Relaxed structures: ZrSi2

In ZrSi2, one Zr atom in 10 was replaced by Y or Nb. All runs used one cell of 30 atoms, in which the atoms and the lattice relaxed.

ZrSi2 (C2/c), relaxed in rev-vdW-DF2 (CP2K):
{"group": "C2/c", "cell": {"a": 3.706, "b": 14.819, "c": 3.675, "beta": 90.08}, "sites": [["Si", "4e", 0, 0.2504, 0.75], ["Si", "4e", 0, 0.4466, 0.25], ["Zr", "4e", 0, 0.1056, 0.25]]}

Y substituting for Zr in ZrSi2 (C2/c), 1 in 10, relaxed in r2SCAN (VASP):
30
Lattice="-3.7038 0 -7.3402 7.4075 0 -3.6701 -1.8519 -7.5174 -3.6701" pbc="T T T"
Si -0.034 -6.784 -11.958
Si 1.853 -3.713 -11.952
Zr -1.85 -5.914 -10.109
Y 1.852 -5.936 -10.093
Si -0.026 -3.727 -10.103
Si 3.73 -3.727 -10.083
Si 1.852 -0.805 -10.093
Si -3.661 -6.783 -8.277
Si -1.852 -3.748 -8.258
Zr -3.692 -1.594 -8.254
Zr -0.012 -1.594 -8.261
Zr 3.712 -1.586 -8.257
Si -0.043 -6.783 -8.238
Si 3.738 -6.784 -8.227
Si 1.85 -3.713 -8.234
Zr -1.854 -5.914 -6.406
Zr 1.841 -5.917 -6.438
Zr 5.566 -5.917 -6.407
Si -0.006 -3.76 -6.423
Si 3.704 -3.753 -6.423
Si -1.839 -0.779 -6.429
Si 1.827 -0.777 -6.427
Si 5.58 -0.777 -6.419
Si 0 -6.751 -4.588
Si -1.85 -3.745 -4.582
Si 1.85 -3.745 -4.593
Zr 0 -1.612 -4.588
Zr 3.696 -1.586 -4.589
Si 0.006 -3.76 -2.752
Si 1.839 -0.779 -2.747

Y substituting for Zr in ZrSi2 (C2/c), 1 in 10, relaxed in PBEsol (GPAW):
30
Lattice="-3.6906 0 -7.3249 7.3817 0 -3.6627 -1.8453 -7.3548 -3.6624" pbc="T T T"
Si -0.03 -6.594 -11.932
Si 1.849 -3.638 -11.923
Zr -1.842 -5.805 -10.087
Y 1.846 -5.826 -10.072
Si -0.023 -3.65 -10.081
Si 3.714 -3.65 -10.062
Si 1.846 -0.822 -10.072
Si -3.651 -6.592 -8.258
Si -0.039 -6.592 -8.223
Si 3.721 -6.594 -8.212
Si -1.845 -3.67 -8.241
Si 1.843 -3.638 -8.22
Zr -3.679 -1.54 -8.237
Zr -0.012 -1.54 -8.244
Zr 3.698 -1.535 -8.239
Zr -1.848 -5.805 -6.394
Zr 1.834 -5.808 -6.423
Zr 5.548 -5.808 -6.395
Si -0.006 -3.678 -6.411
Si 3.691 -3.674 -6.409
Si -1.835 -0.799 -6.413
Si 1.824 -0.798 -6.414
Si 5.558 -0.798 -6.405
Si 0 -6.567 -4.578
Si -1.843 -3.666 -4.572
Si 1.843 -3.666 -4.584
Zr 0 -1.556 -4.578
Zr 3.684 -1.535 -4.58
Si 0.006 -3.678 -2.746
Si 1.835 -0.799 -2.743

Y substituting for Zr in ZrSi2 (C2/c), 1 in 10, relaxed in rev-vdW-DF2 (CP2K):
30
Lattice="-3.7209 0 -7.3634 7.4436 0 -3.6826 -1.8604 -7.4784 -3.6817" pbc="T T T"
Si -0.032 -6.717 -11.998
Si 1.864 -3.697 -11.988
Zr -1.856 -5.89 -10.141
Y 1.862 -5.915 -10.125
Si -0.024 -3.713 -10.134
Si 3.748 -3.713 -10.116
Si 1.862 -0.826 -10.125
Si -3.679 -6.715 -8.304
Si -0.041 -6.715 -8.264
Si 3.755 -6.717 -8.253
Si -1.86 -3.73 -8.284
Si 1.859 -3.697 -8.262
Zr -3.709 -1.578 -8.28
Zr -0.011 -1.578 -8.288
Zr 3.73 -1.572 -8.284
Zr 1.85 -5.892 -6.459
Zr -1.864 -5.89 -6.427
Zr 5.595 -5.892 -6.428
Si -0.005 -3.741 -6.444
Si 3.722 -3.736 -6.444
Si -1.849 -0.802 -6.448
Si 1.839 -0.801 -6.447
Si 5.605 -0.801 -6.44
Si 0 -6.686 -4.602
Si -1.858 -3.726 -4.598
Si 1.859 -3.726 -4.607
Zr 0 -1.595 -4.602
Zr 3.715 -1.572 -4.603
Si 0.006 -3.741 -2.761
Si 1.85 -0.802 -2.757

Nb substituting for Zr in ZrSi2 (C2/c), 1 in 10, relaxed in r2SCAN (VASP):
30
Lattice="-3.6715 0 -7.3121 7.3516 0 -3.6604 -1.8358 -7.392 -3.6561" pbc="T T T"
Si 0.038 -6.6 -11.857
Si 1.844 -3.72 -11.87
Nb 1.842 -5.778 -10.057
Si 0.017 -3.719 -10.052
Si 3.668 -3.719 -10.062
Si 1.842 -0.735 -10.057
Zr -1.834 -5.834 -10.043
Si 3.646 -6.6 -8.257
Si -3.708 -6.604 -8.208
Si 0.041 -6.604 -8.246
Si -1.834 -3.693 -8.227
Si 1.84 -3.72 -8.245
Zr -3.68 -1.573 -8.228
Zr 0.013 -1.573 -8.226
Zr 3.674 -1.581 -8.232
Zr -1.833 -5.834 -6.412
Zr 1.851 -5.832 -6.389
Zr 5.505 -5.832 -6.414
Si 0.007 -3.707 -6.402
Si 3.678 -3.709 -6.401
Si -1.845 -0.757 -6.394
Si 1.862 -0.763 -6.397
Si 5.493 -0.763 -6.406
Si 0.002 -6.626 -4.571
Si -1.837 -3.699 -4.57
Si 1.841 -3.699 -4.572
Zr 0.002 -1.562 -4.571
Zr 3.682 -1.581 -4.57
Si -0.003 -3.707 -2.74
Si 1.849 -0.757 -2.748

Nb substituting for Zr in ZrSi2 (C2/c), 1 in 10, relaxed in PBEsol (GPAW):
30
Lattice="-3.6623 0 -7.3075 7.329 0 -3.656 -1.8312 -7.2334 -3.6537" pbc="T T T"
Si 0.031 -6.424 -11.85
Si 1.835 -3.639 -11.863
Si 3.654 -3.635 -10.055
Zr -1.831 -5.727 -10.037
Nb 1.834 -5.682 -10.049
Si 0.015 -3.635 -10.044
Si 1.834 -0.76 -10.049
Si -3.695 -6.429 -8.205
Si 0.035 -6.429 -8.238
Si 3.638 -6.424 -8.249
Si -1.83 -3.615 -8.221
Si 1.834 -3.639 -8.236
Zr -3.672 -1.518 -8.223
Zr 0.012 -1.518 -8.22
Zr 3.661 -1.523 -8.225
Zr -1.829 -5.727 -6.406
Zr 1.843 -5.727 -6.386
Zr 5.488 -5.727 -6.406
Si 0.006 -3.624 -6.396
Si 3.666 -3.625 -6.396
Si -1.839 -0.78 -6.392
Si 1.852 -0.786 -6.391
Si 5.48 -0.786 -6.4
Si 0.001 -6.445 -4.568
Si -1.832 -3.62 -4.569
Si 1.835 -3.62 -4.567
Zr 0.001 -1.507 -4.568
Zr 3.67 -1.523 -4.566
Si -0.004 -3.624 -2.739
Si 1.841 -0.78 -2.743

Nb substituting for Zr in ZrSi2 (C2/c), 1 in 10, relaxed in rev-vdW-DF2 (CP2K):
30
Lattice="-3.6894 0 -7.3341 7.3871 0 -3.6712 -1.8447 -7.374 -3.667" pbc="T T T"
Si 0.035 -6.562 -11.893
Si 1.853 -3.705 -11.908
Zr -1.844 -5.823 -10.073
Nb 1.851 -5.766 -10.087
Si 0.014 -3.706 -10.083
Si 3.688 -3.706 -10.092
Si 1.851 -0.763 -10.087
Si 0.038 -6.568 -8.271
Si 3.667 -6.562 -8.282
Si -1.843 -3.683 -8.252
Si 1.849 -3.705 -8.267
Zr -3.697 -1.563 -8.253
Zr 0.012 -1.563 -8.251
Zr 3.692 -1.571 -8.256
Si -3.724 -6.568 -8.233
Zr -1.841 -5.823 -6.431
Zr 1.86 -5.822 -6.409
Zr 5.532 -5.822 -6.432
Si 0.007 -3.698 -6.421
Si 3.696 -3.7 -6.42
Si -1.852 -0.782 -6.414
Si 1.867 -0.79 -6.416
Si 5.524 -0.79 -6.425
Si 0.002 -6.584 -4.585
Si -1.846 -3.689 -4.584
Si 1.85 -3.689 -4.586
Zr 0.002 -1.554 -4.585
Zr 3.699 -1.571 -4.585
Si 1.857 -0.782 -2.755
Si -0.003 -3.698 -2.748
